Relaxed structures: InGa2As3

One point defect at a time was put into InGa2As3: As vacancy (next to 2 Ga and 2 In); Ga-on-In antisite. The perfect cell has 30 atoms. Its lattice was held, and the atoms relaxed.

InGa2As3 (Cm), relaxed in LDA (VASP):
{"group": "Cm", "cell": {"a": 7.048, "b": 12.192, "c": 4.06, "beta": 125.17}, "sites": [["As", "2a", 0.2766, 0.5, 0.7765], ["As", "4b", 0.2374, 0.1748, 0.7375], ["Ga", "4b", 0.4997, 0.331, 0.9998], ["In", "2a", 0.4991, 0, 0.9989]]}

A neutral As vacancy (next to 2 Ga and 2 In) in InGa2As3 (Cm), 30-atom cell, relaxed in LDA (VASP):
29
Lattice="-6.0904 6.0959 -2.8806 6.0904 6.0959 2.8806 8.1205 0 -5.7613" pbc="T T T"
As 4.028 3.965 -7.285
As 4.028 8.227 -7.285
In -0.147 6.096 -5.765
In 4.071 6.096 -5.759
As 6.087 2.116 -4.425
As 6.087 10.076 -4.425
As -2.287 6.096 -4.226
As 1.969 6.096 -4.206
As 6.164 6.096 -4.179
As 10.399 6.096 -4.241
Ga -2.064 4.046 -2.919
Ga 6.122 4.018 -2.875
Ga 2.06 4.055 -2.886
Ga 10.128 4.085 -2.882
Ga -2.064 8.146 -2.919
Ga 2.06 8.137 -2.886
Ga 10.128 8.107 -2.882
Ga 6.122 8.174 -2.875
As -0.005 3.968 -1.552
As -0.005 8.224 -1.552
As 4.101 4.016 -1.48
As 8.118 4.015 -1.458
As 4.101 8.176 -1.48
As 8.118 8.177 -1.458
Ga -0.012 2.038 -0.056
Ga -0.012 10.154 -0.056
In 0.134 6.096 0.007
In 4.615 6.096 0.165
In 7.581 6.096 0.164

A neutral Ga-on-In antisite in InGa2As3 (Cm), 30-atom cell, relaxed in LDA (VASP):
30
Lattice="-6.0904 6.0959 -2.8806 6.0904 6.0959 2.8806 8.1205 0 -5.7613" pbc="T T T"
As 4.044 3.983 -7.29
As 4.044 8.209 -7.29
In -0.02 6.096 -5.78
In 4.08 6.096 -5.752
As 6.071 2.151 -4.383
As 6.071 10.041 -4.383
As -2.049 6.096 -4.171
As 2.023 6.096 -4.181
As 6.129 6.096 -4.159
As 10.252 6.096 -4.249
Ga -2.035 4.016 -2.884
Ga 10.16 4.042 -2.919
Ga 2.057 4.053 -2.867
Ga 2.057 8.139 -2.867
Ga 10.16 8.149 -2.919
Ga -2.035 8.176 -2.884
Ga 6.087 4.051 -2.842
Ga 6.087 8.141 -2.842
As 0.003 3.964 -1.521
As 8.148 3.962 -1.508
As 0.003 8.228 -1.521
As 8.148 8.229 -1.508
As 4.064 4.074 -1.43
As 4.064 8.118 -1.43
Ga -0.031 2.049 -0.019
In 0.036 6.096 -0.014
Ga 4.06 6.096 0.013
In 8.088 6.096 -0.001
Ga -0.031 10.143 -0.019
As 5.982 6.096 1.521
